Tetragonal Ru4Pt2NiAl7 from first principles

The starting structure is that of RuAl (Pm-3m), with 2/7 of the Ru replaced by Pt and 1/7 of the Ru replaced by Ni in one ordered arrangement.

How was it computed?
r2SCAN: meta-GGA DFT (VASP), gave the structure
PBEsol: plane-wave DFT (VASP), relaxed for itself
MACE-MPA-0: machine-learned potential, relaxed for itself

Computing times, on virtual CPUs of a shared Intel Xeon server
Method | k-points | One run
r2SCAN (VASP) | 11×11×2 | not given
r2SCAN (GPAW) | 11×11×2 | 6 min on 8 CPUs
PBEsol (VASP) | 11×11×2 | not given
MACE-MPA-0 | n/a | under 1 s on 1 CPU
One run is the wall time to compute the 14-atom cell from scratch, at fixed geometry with those k-points, plus any analysis of its bands, orbitals and charges, which differs between methods.

The properties listed below are for a state with no moment on Ni. The density of states is a broadened average over interpolated bands, and can be 20% or more from the value at the Fermi level itself. The k-mesh alone can make changes of about 3% in the density of states, so its trend here is hardly resolved.

Where are the atoms?
The crystal is tetragonal (P4mm). Its primitive cell in extended XYZ format, in Å:
14
Lattice="2.1356 0 2.1356 2.1356 0 -2.1356 0 20.4563 0" pbc="T T T"
Al 0 0.073 0
Al 0 2.932 0
Al 0 5.676 0
Al 0 8.785 0
Al 0 11.566 0
Al 0 14.745 0
Al 0 17.593 0
Ni 2.136 4.405 0
Ru 2.136 1.583 0
Ru 2.136 10.156 0
Ru 2.136 16.09 0
Ru 2.136 19.058 0
Pt 2.136 7.181 0
Pt 2.136 13.122 0

What is known of its stability?
At 0 K, MACE-MPA-0 finds no imaginary vibration in a supercell of 56 atoms.

What does the calculation predict?
Formation energy (eV/atom): r2SCAN gives −0.861, PBEsol gives −0.782, MACE-MPA-0 gives −0.791
Volume per atom (Å³): r2SCAN gives 13.33, PBEsol gives 13.26, MACE-MPA-0 gives 13.61
Bulk modulus (GPa): MACE-MPA-0 gives 197
Density of states within 0.4 eV of E_F (states/eV per atom): r2SCAN gives 0.42, PBEsol gives 0.45

It has no band gap in r2SCAN, and the states at the Fermi level are mainly Ru d.